Ti2Co2GeSi (P-6)

The starting structure is that of TiCoSi (P-62m), with half of the Si replaced by Ge in one ordered arrangement.

How was it computed?
r2SCAN: meta-GGA DFT (VASP), gave the structure
PBEsol: plane-wave DFT (VASP), relaxed for itself
PET-OMat-S: machine-learned potential, relaxed for itself

Computing times, on virtual CPUs of a shared Intel Xeon server
Method | k-points | One run
r2SCAN (VASP) | 6×6×4 | not given
r2SCAN (GPAW) | 6×6×4 | 4.3 min on 8 CPUs
PBEsol (VASP) | 6×6×4 | not given
SCAN (VASP) | 6×6×4 | not given
PET-OMat-S | n/a | under 1 s on 1 CPU
One run is the wall time to compute the 18-atom cell from scratch, at fixed geometry with those k-points, plus any analysis of its bands, orbitals and charges, which differs between methods.

The properties listed below are for a state with no moment on Co. The density of states is a broadened average over interpolated bands, and can be 20% or more from the value at the Fermi level itself.

Where are the atoms?
The crystal is hexagonal (P-6). Its primitive cell in POSCAR format:
Ti2Co2GeSi
1.0
0 5.2343 3.022
0 -5.2343 3.022
7.4502 0 0
Si Ti Co Ge
3 6 6 3
Direct
0.3333 0.6667 0.7505
0 0 0
0.3333 0.6667 0.2495
0.564 0.57 0
0.43 0.9939 0
0.0061 0.436 0
0.5611 0.5676 0.5
0.4324 0.9935 0.5
0.0065 0.4389 0.5
0.7534 0.9908 0.755
0.2374 0.2466 0.755
0.0092 0.7626 0.755
0.7534 0.9908 0.245
0.2374 0.2466 0.245
0.0092 0.7626 0.245
0.6667 0.3333 0.75
0.6667 0.3333 0.25
0 0 0.5

What does the calculation predict?
Method | Formation energy (eV/atom) | Volume per atom (Å³) | Bulk modulus (GPa) | Density of states within 0.4 eV of E_F (states/eV per atom)
r2SCAN | −0.657 | 13.09 | n/a | 0.68
PBEsol | −0.767 | 12.91 | n/a | 0.76
PET-OMat-S | −0.692 | 13.37 | 171 | n/a

It has no band gap in r2SCAN, and the states at the Fermi level are mainly Co d and Ti d.

What is known of its stability?
At 0 K, PET-OMat-S finds a vibration that is very soft or unstable.